Relaxed structures: HBiSe2O6

One point defect at a time was put into a sheet of HBiSe2O6: O vacancy (site 4 of 6); O vacancy (site 5 of 6); Se vacancy (site 1 of 2). The perfect cell has 30 atoms. Its lattice was held, and the atoms relaxed.

A sheet of HBiSe2O6, relaxed in HSE06:
30
Lattice="6.473 -4.5691 0 1.4461 8.8547 0 0 0 17.9088" pbc="T T F"
Se 3.678 -2.455 6.481
Se 6.8 1.926 6.481
Se 2.003 2.02 6.481
O 5.349 -2.332 6.744
O 6.483 0.312 6.727
O 1.686 0.406 6.727
O 3.673 2.143 6.744
O 4.807 4.787 6.727
O 1.998 6.618 6.744
O 3.209 -1.734 7.986
O 6.331 2.646 7.986
O 1.533 2.74 7.986
Bi 6.022 -1.1 8.462
Bi 4.346 3.374 8.462
Bi 2.671 7.849 8.462
O 5.988 -3.211 9.572
O 4.313 1.263 9.572
O 2.637 5.738 9.572
O 7.103 -0.191 10.595
O 2.306 -0.096 10.595
O 5.428 4.284 10.595
Se 5.311 -3.677 11.031
Se 3.636 0.798 11.031
Se 1.96 5.272 11.031
H 5.641 -0.292 11.3
H 0.843 -0.198 11.3
H 3.965 4.182 11.3
O 4.69 -0.563 11.421
O 7.811 3.817 11.421
O 3.014 3.912 11.421

A sheet of HBiSe2O6, relaxed in PBEsol:
30
Lattice="6.3073 -4.3776 0 1.5258 8.6521 0 0 0 17.9088" pbc="T T F"
Se 3.58 -2.299 6.476
Se 1.986 2.045 6.476
Se 6.7 2.01 6.476
O 5.279 -2.235 6.729
O 1.623 0.41 6.657
O 6.337 0.375 6.657
O 3.685 2.109 6.729
O 4.743 4.718 6.657
O 2.091 6.452 6.729
O 3.169 -1.621 8.046
O 1.576 2.722 8.046
O 6.289 2.688 8.046
Bi 5.831 -0.93 8.464
Bi 4.237 3.413 8.464
Bi 2.643 7.756 8.464
O 5.855 -3.08 9.548
O 4.261 1.263 9.548
O 2.667 5.606 9.548
O 2.227 -0.099 10.596
O 6.941 -0.133 10.596
O 5.347 4.21 10.596
Se 5.158 -3.512 11.033
Se 3.564 0.831 11.033
Se 1.971 5.175 11.033
H 5.6 -0.253 11.296
H 0.886 -0.219 11.296
H 4.006 4.09 11.296
O 4.622 -0.533 11.474
O 3.028 3.811 11.474
O 7.742 3.776 11.474

A sheet of HBiSe2O6, relaxed in r2SCAN:
30
Lattice="6.4374 -4.4384 0 1.4663 8.6413 0 0 0 17.9088" pbc="T T F"
Se 3.666 -2.318 6.471
Se 2.009 2.042 6.471
Se 6.789 1.964 6.471
O 6.406 0.345 6.654
O 1.625 0.424 6.654
O 4.749 4.705 6.654
O 5.347 -2.284 6.765
O 3.69 2.076 6.765
O 2.033 6.436 6.765
O 3.213 -1.633 8.016
O 6.337 2.648 8.016
O 1.556 2.726 8.016
Bi 5.97 -0.984 8.466
Bi 4.313 3.376 8.466
Bi 2.656 7.736 8.466
O 5.976 -3.12 9.562
O 4.319 1.239 9.562
O 2.662 5.599 9.562
O 2.285 -0.071 10.621
O 7.066 -0.15 10.621
O 5.409 4.21 10.621
Se 5.309 -3.575 11.04
Se 3.652 0.785 11.04
Se 1.995 5.145 11.04
H 5.624 -0.356 11.333
H 0.843 -0.277 11.333
H 3.967 4.004 11.333
O 4.669 -0.641 11.392
O 7.792 3.64 11.392
O 3.011 3.719 11.392

A sheet of HBiSe2O6, relaxed in r2SCAN+D3(BJ):
30
Lattice="6.4153 -4.3837 0 1.4443 8.5111 0 0 0 17.9088" pbc="T T F"
Se 3.661 -2.268 6.458
Se 6.762 1.945 6.458
Se 2.004 2.031 6.458
O 6.343 0.333 6.615
O 1.585 0.419 6.615
O 4.686 4.632 6.615
O 5.338 -2.282 6.774
O 3.681 2.016 6.774
O 2.024 6.314 6.774
O 3.215 -1.597 8.011
O 6.316 2.616 8.011
O 1.558 2.702 8.011
Bi 5.94 -0.96 8.463
Bi 4.283 3.338 8.463
Bi 2.626 7.636 8.463
O 5.957 -3.086 9.564
O 4.3 1.212 9.564
O 2.643 5.51 9.564
O 7.025 -0.155 10.641
O 2.266 -0.069 10.641
O 5.368 4.144 10.641
Se 5.3 -3.526 11.052
Se 3.643 0.772 11.052
Se 1.986 5.07 11.052
H 5.601 -0.383 11.344
H 0.843 -0.297 11.344
H 3.944 3.915 11.344
O 4.643 -0.665 11.399
O 7.744 3.548 11.399
O 2.986 3.633 11.399

A neutral O vacancy (site 4 of 6) in a sheet of HBiSe2O6, 30-atom cell, relaxed in HSE06:
29
Lattice="6.473 -4.5691 0 1.4461 8.8547 0 0 0 17.9088" pbc="T T F"
Se 3.671 -2.562 6.465
Se 6.767 1.951 6.468
O 4.808 4.658 6.631
O 5.34 -2.429 6.725
O 6.49 0.317 6.675
Se 2.37 2.111 6.693
O 1.959 6.715 6.669
O 2.277 0.432 6.971
O 3.177 -1.966 8.013
O 6.276 2.59 8
O 1.581 2.802 8.112
Bi 6.042 -1.131 8.392
Bi 2.754 7.888 8.424
Bi 4.322 3.386 8.496
O 4.226 1.291 9.539
O 5.962 -3.235 9.55
O 2.582 5.779 9.583
O 7.025 -0.165 10.549
O 2.255 -0.116 10.573
O 5.372 4.27 10.561
Se 5.249 -3.665 10.998
Se 3.56 0.821 11.006
Se 1.87 5.305 11.015
H 5.592 -0.237 11.239
H 0.774 -0.184 11.291
H 3.871 4.216 11.305
O 4.641 -0.499 11.416
O 2.926 3.946 11.432
O 7.746 3.855 11.464

A neutral O vacancy (site 4 of 6) in a sheet of HBiSe2O6, 30-atom cell, relaxed in PBEsol:
29
Lattice="6.3073 -4.3776 0 1.5258 8.6521 0 0 0 17.9088" pbc="T T F"
Se 3.567 -2.43 6.45
Se 6.665 2.039 6.465
O 4.746 4.564 6.515
O 6.285 0.398 6.625
O 2.059 6.515 6.642
O 5.265 -2.348 6.708
Se 2.346 2.12 6.684
O 2.286 0.42 6.941
O 3.111 -1.936 8.073
O 6.273 2.668 8.057
O 1.606 2.795 8.163
Bi 5.835 -0.985 8.398
Bi 2.723 7.76 8.426
Bi 4.235 3.438 8.48
O 5.824 -3.112 9.533
O 4.188 1.292 9.48
O 2.608 5.649 9.566
O 2.18 -0.113 10.548
O 6.867 -0.129 10.546
O 5.299 4.192 10.605
Se 5.101 -3.492 11.018
Se 3.486 0.876 10.974
Se 1.868 5.208 11.023
H 5.549 -0.179 11.228
H 0.83 -0.184 11.282
H 3.917 4.145 11.304
O 4.569 -0.431 11.469
O 7.699 3.843 11.542
O 2.947 3.875 11.508

A neutral O vacancy (site 4 of 6) in a sheet of HBiSe2O6, 30-atom cell, relaxed in r2SCAN:
29
Lattice="6.4374 -4.4384 0 1.4663 8.6413 0 0 0 17.9088" pbc="T T F"
Se 3.66 -2.438 6.445
Se 6.755 1.979 6.455
O 4.761 4.563 6.517
O 6.402 0.347 6.636
Se 2.357 2.143 6.702
O 2.002 6.523 6.669
O 5.339 -2.391 6.751
O 2.307 0.445 6.929
O 3.159 -1.928 8.04
O 6.304 2.619 8.017
O 1.572 2.765 8.171
Bi 5.966 -1.036 8.419
Bi 2.736 7.756 8.422
Bi 4.31 3.414 8.48
O 4.232 1.276 9.484
O 5.921 -3.151 9.562
O 2.604 5.645 9.577
O 2.232 -0.074 10.564
O 6.984 -0.126 10.572
O 5.358 4.167 10.641
Se 5.24 -3.568 11.042
Se 3.576 0.828 10.974
Se 1.898 5.18 11.028
H 5.571 -0.282 11.259
H 0.792 -0.236 11.322
H 3.873 4.041 11.345
O 4.612 -0.562 11.355
O 2.919 3.762 11.409
O 7.749 3.693 11.466

A neutral O vacancy (site 4 of 6) in a sheet of HBiSe2O6, 30-atom cell, relaxed in r2SCAN+D3(BJ):
29
Lattice="6.4153 -4.3837 0 1.4443 8.5111 0 0 0 17.9088" pbc="T T F"
Se 3.666 -2.399 6.423
Se 6.724 1.949 6.441
O 4.706 4.481 6.463
O 6.341 0.325 6.622
Se 2.349 2.149 6.702
O 1.994 6.404 6.662
O 5.339 -2.406 6.765
O 2.309 0.445 6.882
O 3.157 -1.911 8.026
O 6.29 2.595 8.006
O 1.556 2.713 8.189
Bi 5.927 -1.031 8.432
Bi 1.267 -0.851 8.402
Bi 4.295 3.391 8.474
O 4.206 1.252 9.459
O 5.882 -3.131 9.586
O 2.594 5.566 9.575
O 2.208 -0.066 10.562
O 6.937 -0.108 10.579
O 5.324 4.056 10.697
Se 3.562 0.825 10.962
Se 1.89 5.116 11.033
Se 5.218 -3.529 11.081
O 4.58 -0.577 11.344
H 5.542 -0.296 11.264
H 0.802 -0.233 11.34
O 2.881 3.677 11.403
H 3.841 3.943 11.359
O 7.719 3.621 11.521

A neutral O vacancy (site 5 of 6) in a sheet of HBiSe2O6, 30-atom cell, relaxed in HSE06:
29
Lattice="6.473 -4.5691 0 1.4461 8.8547 0 0 0 17.9088" pbc="T T F"
Se 3.697 -2.491 6.449
Se 6.793 2 6.48
O 1.964 6.987 6.623
O 5.367 -2.386 6.728
O 6.76 0.356 6.743
Se 2.014 1.557 6.765
O 4.768 4.779 6.761
O 3.719 1.84 6.895
O 3.217 -1.639 7.887
O 6.297 2.621 8.013
O 1.56 2.696 8.04
Bi 6.092 -1.072 8.387
Bi 4.28 3.283 8.462
Bi 2.714 7.931 8.496
O 2.608 5.789 9.483
O 6.002 -3.197 9.555
O 4.292 1.265 9.689
O 7.082 -0.147 10.519
O 5.396 4.332 10.55
O 2.318 -0.17 10.659
Se 5.291 -3.655 10.998
Se 1.936 5.322 10.95
Se 3.605 0.777 11.13
H 3.948 4.241 11.23
H 5.644 -0.257 11.305
H 0.797 -0.218 11.327
O 2.993 3.967 11.339
O 7.76 3.811 11.399
O 4.716 -0.522 11.552

A neutral O vacancy (site 5 of 6) in a sheet of HBiSe2O6, 30-atom cell, relaxed in PBEsol:
29
Lattice="6.3073 -4.3776 0 1.5258 8.6521 0 0 0 17.9088" pbc="T T F"
Se 3.613 -2.359 6.444
Se 6.661 2.125 6.461
O 2.027 6.929 6.536
O 6.643 0.442 6.623
O 5.316 -2.28 6.701
O 4.737 4.682 6.722
Se 1.989 1.56 6.804
O 3.715 1.736 6.958
O 3.181 -1.522 7.928
O 6.257 2.632 8.086
O 1.598 2.738 8.082
Bi 5.895 -0.842 8.347
Bi 4.184 3.323 8.517
Bi 2.671 7.852 8.484
O 2.622 5.554 9.412
O 5.868 -3.058 9.474
O 4.273 1.279 9.725
O 6.902 -0.158 10.522
O 5.31 4.299 10.539
O 2.247 -0.174 10.646
Se 1.932 5.176 10.914
Se 5.155 -3.463 10.959
Se 3.525 0.811 11.168
H 0.848 -0.234 11.287
H 5.585 -0.234 11.317
H 3.973 4.138 11.261
O 3 3.833 11.411
O 7.691 3.792 11.42
O 4.645 -0.473 11.664

A neutral O vacancy (site 5 of 6) in a sheet of HBiSe2O6, 30-atom cell, relaxed in r2SCAN:
29
Lattice="6.4374 -4.4384 0 1.4663 8.6413 0 0 0 17.9088" pbc="T T F"
Se 3.689 -2.363 6.449
Se 6.759 2.058 6.453
O 6.716 0.391 6.644
O 1.985 6.888 6.576
O 5.371 -2.318 6.749
O 4.737 4.68 6.705
Se 2.005 1.575 6.778
O 3.725 1.768 6.934
O 3.217 -1.552 7.925
O 6.302 2.599 8.044
O 1.584 2.72 8.074
Bi 6.037 -0.917 8.383
Bi 1.218 -0.818 8.488
Bi 4.256 3.291 8.491
O 2.61 5.574 9.428
O 5.993 -3.091 9.524
O 4.319 1.244 9.71
O 7.039 -0.156 10.557
O 5.373 4.292 10.559
O 2.294 -0.158 10.664
Se 1.968 5.163 10.932
Se 5.294 -3.532 10.99
Se 3.608 0.758 11.151
H 0.79 -0.294 11.335
O 2.995 3.755 11.328
H 3.947 4.056 11.283
H 5.621 -0.322 11.354
O 7.732 3.651 11.356
O 4.683 -0.603 11.551

A neutral O vacancy (site 5 of 6) in a sheet of HBiSe2O6, 30-atom cell, relaxed in r2SCAN+D3(BJ):
29
Lattice="6.4153 -4.3837 0 1.4443 8.5111 0 0 0 17.9088" pbc="T T F"
Se 3.682 -2.314 6.446
Se 6.723 2.044 6.431
O 6.661 0.376 6.597
O 1.977 6.796 6.557
O 4.676 4.603 6.671
O 5.362 -2.312 6.767
Se 1.994 1.565 6.766
O 3.716 1.723 6.937
O 3.212 -1.524 7.932
O 6.283 2.561 8.037
O 1.591 2.707 8.071
Bi 6.011 -0.885 8.383
Bi 1.2 -0.791 8.482
Bi 4.227 3.255 8.49
O 2.576 5.47 9.413
O 5.987 -3.046 9.529
O 4.299 1.207 9.712
O 6.995 -0.165 10.586
O 5.331 4.256 10.578
O 2.274 -0.178 10.679
Se 1.962 5.083 10.936
Se 5.294 -3.475 11.003
Se 3.59 0.737 11.159
H 0.785 -0.33 11.339
O 2.973 3.661 11.323
H 3.926 3.964 11.295
H 5.595 -0.347 11.377
O 7.678 3.552 11.35
O 4.656 -0.626 11.569

A neutral Se vacancy (site 1 of 2) in a sheet of HBiSe2O6, 30-atom cell, spin-polarized, relaxed in HSE06:
29
Lattice="6.473 -4.5691 0 1.4461 8.8547 0 0 0 17.9088" pbc="T T F"
Se 3.73 -2.239 6.475
Se 6.693 2.002 6.465
Se 2.019 2.137 6.557
O 4.673 4.988 6.552
O 1.915 6.759 6.676
O 1.715 0.525 6.818
O 3.705 2.267 6.796
O 5.353 -2.339 6.861
O 6.4 0.446 6.871
O 6.312 2.89 7.93
O 3.155 -1.669 7.979
O 1.617 2.889 8.051
Bi 4.346 3.785 8.29
Bi 2.516 7.86 8.424
Bi 6.058 -1.175 8.737
O 2.584 5.69 9.418
O 6.343 -3.253 9.52
O 3.973 1.185 10.407
O 5.507 4.563 10.377
O 7.144 -0.233 10.667
O 4.697 -1.768 10.801
O 2.912 0.818 10.799
Se 5.469 -3.618 10.945
Se 2.025 5.246 10.949
O 1.348 8.058 10.943
H 4.079 4.252 11.165
O 3.148 3.924 11.281
H 5.163 -1.243 11.462
H 1.969 8.107 11.676

A neutral Se vacancy (site 1 of 2) in a sheet of HBiSe2O6, 30-atom cell, spin-polarized, relaxed in PBEsol:
29
Lattice="6.3073 -4.3776 0 1.5258 8.6521 0 0 0 17.9088" pbc="T T F"
O 4.813 4.888 6.29
Se 3.624 -2.089 6.447
Se 6.637 2.141 6.53
O 5.31 -2.088 6.731
Se 2.102 2.101 6.65
O 2.04 6.561 6.748
O 6.225 0.57 6.876
O 3.785 2.348 6.901
O 1.911 0.47 7
O 3.099 -1.938 8.104
O 1.636 2.912 8.136
O 6.358 3.028 8.069
Bi 4.333 4.059 8.288
Bi 5.877 -0.981 8.638
Bi 2.459 7.704 8.622
O 6.069 -3.127 9.457
O 2.491 5.517 9.496
O 3.865 1.186 9.886
O 2.824 0.764 10.333
O 5.354 4.532 10.517
O 6.849 -0.187 10.761
O 4.518 -1.609 10.898
O 1.471 7.77 10.949
Se 5.269 -3.387 10.975
Se 1.946 5.052 11.06
H 4 4.031 11.238
O 3.053 3.669 11.31
H 5.17 -1.05 11.383
H 2.188 7.898 11.6

A neutral Se vacancy (site 1 of 2) in a sheet of HBiSe2O6, 30-atom cell, spin-polarized, relaxed in r2SCAN:
29
Lattice="6.4374 -4.4384 0 1.4663 8.6413 0 0 0 17.9088" pbc="T T F"
Se 3.711 -2.121 6.485
Se 6.726 2.032 6.479
O 4.724 4.867 6.458
Se 2.054 2.125 6.6
O 1.987 6.532 6.748
O 5.362 -2.225 6.834
O 1.702 0.515 6.839
O 6.332 0.463 6.78
O 3.744 2.198 6.916
O 6.368 2.867 8.012
O 3.164 -1.708 8.066
O 1.616 2.889 8.1
Bi 4.372 3.812 8.323
Bi 2.494 7.691 8.536
Bi 5.998 -1.041 8.688
O 6.233 -3.138 9.493
O 2.551 5.524 9.477
O 3.979 1.161 10.03
O 2.882 0.789 10.363
O 5.481 4.434 10.494
O 4.593 -1.66 10.839
O 7.048 -0.216 10.75
Se 5.419 -3.454 10.981
Se 2.016 5.06 11.027
O 1.44 7.831 10.967
H 4.026 3.986 11.248
O 3.092 3.651 11.258
H 5.101 -1.11 11.453
H 2.117 7.937 11.648

A neutral Se vacancy (site 1 of 2) in a sheet of HBiSe2O6, 30-atom cell, spin-polarized, relaxed in r2SCAN+D3(BJ):
29
Lattice="6.4153 -4.3837 0 1.4443 8.5111 0 0 0 17.9088" pbc="T T F"
Se 3.695 -2.083 6.499
Se 6.702 2.001 6.466
O 4.65 4.787 6.506
Se 2.038 2.113 6.576
O 6.277 0.428 6.713
O 5.347 -2.222 6.845
O 1.614 0.517 6.782
O 1.98 6.401 6.755
O 3.722 2.113 6.93
O 6.347 2.791 8.023
O 3.179 -1.614 8.07
O 1.608 2.869 8.087
Bi 4.329 3.715 8.365
Bi 2.454 7.598 8.539
Bi 5.967 -0.999 8.662
O 6.202 -3.084 9.494
O 2.565 5.435 9.48
O 3.947 1.112 10.015
O 2.849 0.743 10.348
O 5.452 4.345 10.528
O 7.009 -0.187 10.758
O 4.567 -1.626 10.864
Se 5.407 -3.392 10.994
Se 2.023 4.989 11.035
O 1.452 7.699 10.967
O 3.058 3.543 11.25
H 3.996 3.862 11.275
H 5.103 -1.062 11.443
H 2.15 7.822 11.622
